Relaxed structures: BaRhPdSb2

Films of BaRhPdSb2 with (100) faces were cut to different thicknesses. Each has the bulk's composition, and bare surfaces. Indices refer to the conventional cell of the ordered crystal (P4/nmm). The in-plane lattice was held at the bulk's, and all atoms relaxed.

BaRhPdSb2 (P4/nmm), relaxed in PBEsol:
{"group": "P4/nmm", "origin": 2, "cell": {"a": 4.695, "c": 10.442}, "sites": [["Ba", "2c", 0.25, 0.25, 0.7509], ["Pd", "2a", 0.25, 0.75, 0], ["Rh", "2c", 0.25, 0.25, 0.3824], ["Sb", "2b", 0.25, 0.75, 0.5], ["Sb", "2c", 0.25, 0.25, 0.129]]}

The (100) surface of BaRhPdSb2 (P4/nmm), 4.7 Å film, relaxed in r2SCAN:
10
Lattice="4.7519 0 0 0 10.5302 0 0 0 15.3471" pbc="T T F"
Sb 0 5.699 6.1
Ba 2.376 2.63 6.293
Sb 2.376 8.92 6.511
Pd 0 10.139 7.019
Rh 2.376 6.282 7.154
Rh 0 4.249 8.193
Pd 2.376 0.391 8.328
Sb 0 1.61 8.836
Ba 0 7.9 9.054
Sb 2.376 4.831 9.247

The (100) surface of BaRhPdSb2 (P4/nmm), 4.7 Å film, relaxed in PBEsol:
10
Lattice="4.6946 0 0 0 10.442 0 0 0 15.3471" pbc="T T F"
Sb 0 5.696 6.093
Ba 2.347 2.624 6.322
Sb 2.347 8.832 6.523
Pd 0 10.045 7.023
Rh 2.347 6.222 7.183
Rh 0 4.22 8.164
Pd 2.347 0.397 8.324
Sb 0 1.61 8.824
Ba 0 7.818 9.025
Sb 2.347 4.746 9.254

The (100) surface of BaRhPdSb2 (P4/nmm), 7.0 Å film, relaxed in r2SCAN:
15
Lattice="4.7519 0 0 0 10.5302 0 0 0 17.6943" pbc="T T F"
Ba 2.376 2.57 6.353
Sb 0 5.344 6.369
Sb 2.376 9.182 6.473
Rh 2.376 6.5 6.656
Pd 0 10.397 6.849
Pd 2.376 0.059 8.847
Sb 0 1.525 8.847
Rh 0 4.107 8.847
Sb 2.376 5.169 8.847
Ba 0 7.898 8.847
Pd 0 10.397 10.845
Rh 2.376 6.5 11.038
Sb 2.376 9.182 11.221
Ba 2.376 2.57 11.341
Sb 0 5.344 11.326

The (100) surface of BaRhPdSb2 (P4/nmm), 7.0 Å film, relaxed in PBEsol:
15
Lattice="4.6946 0 0 0 10.442 0 0 0 17.6943" pbc="T T F"
Ba 2.347 2.559 6.417
Sb 0 5.295 6.384
Sb 2.347 9.085 6.516
Rh 2.347 6.451 6.644
Pd 0 10.294 6.879
Pd 2.347 0.066 8.847
Sb 0 1.525 8.847
Rh 0 4.086 8.847
Sb 2.347 5.153 8.847
Ba 0 7.821 8.847
Pd 0 10.294 10.816
Rh 2.347 6.451 11.051
Sb 2.347 9.085 11.178
Ba 2.347 2.559 11.277
Sb 0 5.295 11.311

The (100) surface of BaRhPdSb2 (P4/nmm), 9.4 Å film, relaxed in r2SCAN:
20
Lattice="4.7519 0 0 0 10.5302 0 0 0 20.0414" pbc="T T F"
Sb 0 5.34 6.328
Sb 2.376 9.168 6.348
Ba 2.376 2.558 6.443
Rh 2.376 6.512 6.593
Pd 0 10.359 6.865
Pd 2.376 0.052 8.653
Rh 0 4.091 8.769
Sb 2.376 5.264 8.845
Ba 0 7.924 8.802
Sb 0 1.414 8.955
Sb 2.376 9.116 11.086
Ba 2.376 2.606 11.239
Sb 0 5.266 11.197
Rh 2.376 6.439 11.272
Pd 0 10.478 11.388
Pd 2.376 0.171 13.176
Rh 0 4.018 13.448
Ba 0 7.973 13.598
Sb 0 1.363 13.693
Sb 2.376 5.19 13.713

The (100) surface of BaRhPdSb2 (P4/nmm), 9.4 Å film, relaxed in PBEsol:
20
Lattice="4.6946 0 0 0 10.442 0 0 0 20.0414" pbc="T T F"
Sb 0 5.29 6.367
Sb 2.347 9.086 6.4
Ba 2.347 2.535 6.522
Rh 2.347 6.463 6.605
Pd 0 10.273 6.905
Pd 2.347 0.041 8.695
Rh 0 4.041 8.779
Ba 0 7.841 8.808
Sb 2.347 5.224 8.858
Sb 0 1.402 8.992
Sb 2.347 9.04 11.05
Ba 2.347 2.601 11.233
Sb 0 5.218 11.183
Rh 2.347 6.401 11.263
Pd 0 10.401 11.347
Pd 2.347 0.169 13.137
Rh 0 3.979 13.436
Ba 0 7.907 13.519
Sb 0 1.356 13.641
Sb 2.347 5.152 13.675
